Relaxed structures: LuSnPBr

A uniaxial stress strained LuSnPBr along [0001]. Positive strain is tensile. Indices refer to the conventional cell of the ordered crystal (R3m). The atoms and the rest of the lattice relaxed, so that the only stress is the imposed one.

LuSnPBr (R3m), -1.5% uniaxial strain along [0001], relaxed in rVV10:
{"group": "R3m", "cell": {"a": 3.886, "c": 25.499}, "sites": [["Br", "3a", 0, 0, 0.2276], ["Lu", "3a", 0, 0, 0.4874], ["P", "3a", 0, 0, 0.7641], ["Sn", "3a", 0, 0, 0.021]]}

LuSnPBr (R3m), -0.75% uniaxial strain along [0001], relaxed in rVV10:
{"group": "R3m", "cell": {"a": 3.881, "c": 25.693}, "sites": [["Br", "3a", 0, 0, 0.7729], ["Lu", "3a", 0, 0, 0.5127], ["P", "3a", 0, 0, 0.2358], ["Sn", "3a", 0, 0, 0.9785]]}

LuSnPBr (R3m), +0.75% uniaxial strain along [0001], relaxed in rVV10:
{"group": "R3m", "cell": {"a": 3.871, "c": 26.081}, "sites": [["Br", "3a", 0, 0, 0.774], ["Lu", "3a", 0, 0, 0.5129], ["P", "3a", 0, 0, 0.2356], ["Sn", "3a", 0, 0, 0.9776]]}

LuSnPBr (R3m), +1.5% uniaxial strain along [0001], relaxed in rVV10:
{"group": "R3m", "cell": {"a": 3.867, "c": 26.275}, "sites": [["Br", "3a", 0, 0, 0.7745], ["Lu", "3a", 0, 0, 0.513], ["P", "3a", 0, 0, 0.2355], ["Sn", "3a", 0, 0, 0.9771]]}

LuSnPBr (R3m), +1.5% uniaxial strain along [0001], other dimensions held, relaxed in rVV10:
{"group": "R3m", "cell": {"a": 3.875, "c": 26.275}, "sites": [["Br", "3a", 0, 0, 0.7746], ["Lu", "3a", 0, 0, 0.513], ["P", "3a", 0, 0, 0.2354], ["Sn", "3a", 0, 0, 0.977]]}
